Relaxed structures: VHf2TaSi4

Hydrostatic pressure was applied to VHf2TaSi4. The atoms and the lattice relaxed at each pressure.

VHf2TaSi4 (Pmmm), at 3 GPa, relaxed in r2SCAN (VASP):
{"group": "Pmmm", "cell": {"a": 3.631, "b": 4.531, "c": 7.506}, "sites": [["Hf", "1d", 0.5, 0, 0.5], ["Hf", "1g", 0, 0.5, 0.5], ["Si", "2q", 0, 0, 0.2411], ["Si", "2t", 0.5, 0.5, 0.2326], ["Ta", "1b", 0.5, 0, 0], ["V", "1e", 0, 0.5, 0]]}

VHf2TaSi4 (Pmmm), at 3 GPa, relaxed in PBEsol (VASP):
{"group": "Pmmm", "cell": {"a": 3.62, "b": 4.471, "c": 7.504}, "sites": [["Hf", "1d", 0.5, 0, 0.5], ["Hf", "1g", 0, 0.5, 0.5], ["Si", "2q", 0, 0, 0.2406], ["Si", "2t", 0.5, 0.5, 0.2322], ["Ta", "1b", 0.5, 0, 0], ["V", "1e", 0, 0.5, 0]]}

VHf2TaSi4 (Pmmm), at 6 GPa, relaxed in r2SCAN (VASP):
{"group": "Pmmm", "cell": {"a": 3.613, "b": 4.486, "c": 7.479}, "sites": [["Hf", "1d", 0.5, 0, 0.5], ["Hf", "1g", 0, 0.5, 0.5], ["Si", "2q", 0, 0, 0.241], ["Si", "2t", 0.5, 0.5, 0.2327], ["Ta", "1b", 0.5, 0, 0], ["V", "1e", 0, 0.5, 0]]}

VHf2TaSi4 (Pmmm), at 6 GPa, relaxed in PBEsol (VASP):
{"group": "Pmmm", "cell": {"a": 3.601, "b": 4.431, "c": 7.478}, "sites": [["Hf", "1d", 0.5, 0, 0.5], ["Hf", "1g", 0, 0.5, 0.5], ["Si", "2q", 0, 0, 0.2406], ["Si", "2t", 0.5, 0.5, 0.2324], ["Ta", "1b", 0.5, 0, 0], ["V", "1e", 0, 0.5, 0]]}

VHf2TaSi4 (Pmmm), at 12 GPa, relaxed in r2SCAN (VASP):
{"group": "Pmmm", "cell": {"a": 3.58, "b": 4.407, "c": 7.432}, "sites": [["Hf", "1d", 0.5, 0, 0.5], ["Hf", "1g", 0, 0.5, 0.5], ["Si", "2q", 0, 0, 0.2409], ["Si", "2t", 0.5, 0.5, 0.2329], ["Ta", "1b", 0.5, 0, 0], ["V", "1e", 0, 0.5, 0]]}

VHf2TaSi4 (Pmmm), at 12 GPa, relaxed in PBEsol (VASP):
{"group": "Pmmm", "cell": {"a": 3.567, "b": 4.363, "c": 7.43}, "sites": [["Hf", "1d", 0.5, 0, 0.5], ["Hf", "1g", 0, 0.5, 0.5], ["Si", "2q", 0, 0, 0.2406], ["Si", "2t", 0.5, 0.5, 0.2327], ["Ta", "1b", 0.5, 0, 0], ["V", "1e", 0, 0.5, 0]]}
